Relaxed structures: Co5Ga4Al

Films of Co5Ga4Al with (110) faces were cut to different thicknesses. Each has the bulk's composition, and bare surfaces. The in-plane lattice was held at the bulk's, and all atoms relaxed.

Co5Ga4Al (P4/mmm), relaxed in PBEsol:
{"group": "P4/mmm", "cell": {"a": 2.839, "c": 14.16}, "sites": [["Al", "1d", 0.5, 0.5, 0.5], ["Co", "1a", 0, 0, 0], ["Co", "2g", 0, 0, 0.2004], ["Co", "2g", 0, 0, 0.4001], ["Ga", "2h", 0.5, 0.5, 0.1003], ["Ga", "2h", 0.5, 0.5, 0.3011]]}

The (110) surface of Co5Ga4Al (P4/mmm), 4.0 Å film, spin-polarized, relaxed in PBEsol:
20
Lattice="14.1596 0 0 0 4.0143 0 0 0 15.0066" pbc="T T F"
Ga 1.404 0 6.243
Ga 4.237 0 6.246
Ga 9.923 0 6.246
Ga 12.755 0 6.243
Al 7.08 0 6.381
Co 0 2.007 6.698
Co 2.81 2.007 6.71
Co 5.607 2.007 6.679
Co 8.553 2.007 6.679
Co 11.35 2.007 6.71
Co 0 0 8.309
Co 2.81 0 8.296
Co 5.607 0 8.328
Co 8.553 0 8.328
Co 11.35 0 8.296
Al 7.08 2.007 8.626
Ga 1.404 2.007 8.764
Ga 4.237 2.007 8.76
Ga 9.923 2.007 8.76
Ga 12.755 2.007 8.764

The (110) surface of Co5Ga4Al (P4/mmm), 6.0 Å film, relaxed in PBEsol:
30
Lattice="14.1596 0 0 0 4.0143 0 0 0 17.0132" pbc="T T F"
Ga 1.415 0 6.348
Ga 4.247 0 6.336
Ga 9.913 0 6.336
Ga 12.745 0 6.348
Al 7.08 0 6.461
Co 0 2.007 6.6
Co 2.83 2.007 6.6
Co 5.64 2.007 6.596
Co 8.52 2.007 6.596
Co 11.33 2.007 6.6
Co 0 0 8.507
Co 2.84 0 8.507
Co 5.652 0 8.507
Co 8.507 0 8.507
Co 11.32 0 8.507
Ga 1.416 2.007 8.507
Ga 4.249 2.007 8.507
Al 7.08 2.007 8.507
Ga 9.911 2.007 8.507
Ga 12.744 2.007 8.507
Co 0 2.007 10.413
Co 2.83 2.007 10.413
Co 5.64 2.007 10.417
Co 8.52 2.007 10.417
Co 11.33 2.007 10.413
Al 7.08 0 10.552
Ga 1.415 0 10.665
Ga 4.247 0 10.677
Ga 9.913 0 10.677
Ga 12.745 0 10.665

The (110) surface of Co5Ga4Al (P4/mmm), 8.0 Å film, relaxed in PBEsol:
40
Lattice="14.1596 0 0 0 4.0143 0 0 0 19.0199" pbc="T T F"
Ga 1.415 0 6.315
Ga 4.248 0 6.31
Ga 9.912 0 6.31
Ga 12.745 0 6.315
Al 7.08 0 6.436
Co 0 2.007 6.607
Co 2.829 2.007 6.608
Co 5.639 2.007 6.602
Co 8.52 2.007 6.602
Co 11.33 2.007 6.608
Co 0 0 8.513
Co 2.838 0 8.512
Co 5.662 0 8.516
Co 8.497 0 8.516
Co 11.322 0 8.512
Ga 1.417 2.007 8.521
Ga 4.254 2.007 8.519
Al 7.08 2.007 8.515
Ga 9.906 2.007 8.519
Ga 12.743 2.007 8.521
Ga 1.417 0 10.499
Ga 4.254 0 10.501
Al 7.08 0 10.505
Ga 9.906 0 10.501
Ga 12.743 0 10.499
Co 0 2.007 10.507
Co 2.838 2.007 10.508
Co 5.662 2.007 10.504
Co 8.497 2.007 10.504
Co 11.322 2.007 10.508
Co 0 0 12.413
Co 2.829 0 12.412
Co 5.639 0 12.418
Co 8.52 0 12.418
Co 11.33 0 12.412
Al 7.08 2.007 12.584
Ga 1.415 2.007 12.705
Ga 4.248 2.007 12.71
Ga 9.912 2.007 12.71
Ga 12.745 2.007 12.705
